Computed properties of Ca2NiMoO6 (Fm-3m)

This crystal was built from Sr2NiMoO6 (Fm-3m) by replacing Sr by Ca.

Method
The geometry is from PBEsol (Quantum ESPRESSO, 50 Ry cutoff) under symmetry constraints. Single-point runs followed with local-orbital PBE+U (SIESTA; U = 5.5 eV on Ni 3d) and LAK (VASP). Values from the machine-learned potential PET-OMat-S follow a separate relaxation.

Computing times, on virtual CPUs of a shared server
Method | k-points | One run
PBEsol (Quantum ESPRESSO) | 5×5×5 | 3.5 min on 2 CPUs
PBE+U (SIESTA) | 5×5×5 | not given
LAK (VASP) | 5×5×5 | not given
PET-OMat-S | n/a | under 1 s on 1 CPU
One run is the wall time to compute the 10-atom cell from scratch, at fixed geometry with those k-points, plus any analysis of its bands, orbitals and charges, which differs between methods.

A machine-learned potential finds that this structure, once disturbed, distorts and gains at least 98 meV per atom. The spins were started parallel, and another order may lie lower.

Structure
The crystal is cubic (Fm-3m). Its primitive cell in fractional coordinates:
a, b, c = 5.442, 5.442, 5.442 Å; α, β, γ = 60°, 60°, 60°
O 0.2537 0.7463 0.2537
O 0.7463 0.7463 0.2537
O 0.2537 0.2537 0.7463
O 0.2537 0.7463 0.7463
O 0.7463 0.2537 0.7463
O 0.7463 0.2537 0.2537
Ni 0 0 0
Ca 0.25 0.25 0.25
Ca 0.75 0.75 0.75
Mo 0.5 0.5 0.5

Ni has 6 O at 1.95 Å; Mo has 6 O at 1.90 Å.

Properties
Property | Method and value
Band gap (eV) | PBEsol gives 0.48, PBE+U gives 1.56, LAK gives 1.47
Formation energy (eV/atom) | PBEsol gives −2.211
Spin moment per atom (μB) | PBEsol gives 0.20, PBE+U gives 0.20, LAK gives 0.20
Volume per atom (Å³) | PBEsol gives 11.39, PET-OMat-S gives 11.98
Bulk modulus (GPa) | PET-OMat-S gives 142

In PBEsol the valence edge is mainly O p and Ni d; the conduction edge is mainly Ni d.

Stability
At 0 K, PET-OMat-S finds it unstable, with imaginary vibration at the zone centre (down to 211i cm⁻¹).